CdMg2Ge2 (I41/amd)

CdMg2Ge2 was derived from AgIn2Ge2 (I41/amd; itself made from Li2AgSn2 by substitution) by replacing Ag by Cd, then replacing In by Mg.

The geometry is from PBE (GPAW, 550 eV cutoff) under symmetry constraints.

Computing times, on virtual CPUs of a shared server
Method | k-points | One run
PBE (GPAW) | 7×7×7 | 4.2 min on 6 CPUs
One run is the wall time to compute the 10-atom cell from scratch, at fixed geometry with those k-points, plus any analysis of its bands, orbitals and charges, which differs between methods.

A machine-learned potential finds that this structure, once disturbed, distorts and gains at least 108 meV per atom. The density of states is a broadened average over interpolated bands, and can be 20% or more from the value at the Fermi level itself.

The crystal is tetragonal (I41/amd). Its primitive cell in extended XYZ format, in Å:
10
Lattice="0 -5.1055 0 -5.1055 0 0 2.5527 -2.5527 -8.6099" pbc="T T T"
Ge 0 -5.105 -2.752
Ge -2.553 -5.105 -7.056
Ge -2.553 -5.105 -1.553
Ge -2.553 -2.553 -5.858
Cd 0 -2.553 -4.305
Cd -2.553 -2.553 0
Mg -2.553 -2.553 -3.032
Mg 0 -2.553 -7.337
Mg 0 -2.553 -1.273
Mg 0 -5.105 -5.578

Method | Formation energy (eV/atom) | Volume per atom (Å³) | Density of states at E_F (states/eV per atom)
PBE | 0.073 | 22.44 | 0.48

It has no band gap in PBE. The machine-learned potential PET-OMAD-S has no result, as it relaxes the parent to another structure.

In PBE it is unstable against its elements.